Relaxed structures: AgAl

In AgAl, every Ag atom was replaced by Cu, Ru or Rh. Each began in the structure of AgAl, and the atoms and the lattice relaxed within its symmetry.

AgAl (P-6m2), relaxed in revPBE (VASP):
{"group": "P-6m2", "cell": {"a": 2.984, "c": 4.478}, "sites": [["Ag", "1e", "2/3", "1/3", 0], ["Al", "1b", 0, 0, 0.5]]}

RuAl (P-6m2), relaxed in PBE (our DFT code):
{"group": "P-6m2", "cell": {"a": 2.891, "c": 3.901}, "sites": [["Al", "1b", 0, 0, 0.5], ["Ru", "1e", "2/3", "1/3", 0]]}

RhAl (P-6m2), relaxed in PBE (our DFT code):
{"group": "P-6m2", "cell": {"a": 2.95, "c": 3.805}, "sites": [["Al", "1b", 0, 0, 0.5], ["Rh", "1e", "2/3", "1/3", 0]]}

RhAl (P-6m2), relaxed in revPBE (VASP):
{"group": "P-6m2", "cell": {"a": 2.962, "c": 3.824}, "sites": [["Al", "1b", 0, 0, 0.5], ["Rh", "1e", "2/3", "1/3", 0]]}

RhAl (P-6m2), relaxed in r2SCAN (our DFT code):
{"group": "P-6m2", "cell": {"a": 2.904, "c": 3.82}, "sites": [["Al", "1b", 0, 0, 0.5], ["Rh", "1e", "2/3", "1/3", 0]]}

RuAl (P-6m2), held on the lattice of AgAl, relaxed in PBE (our DFT code):
{"group": "P-6m2", "cell": {"a": 2.967, "c": 4.439}, "sites": [["Al", "1b", 0, 0, 0.5], ["Ru", "1e", "2/3", "1/3", 0]]}
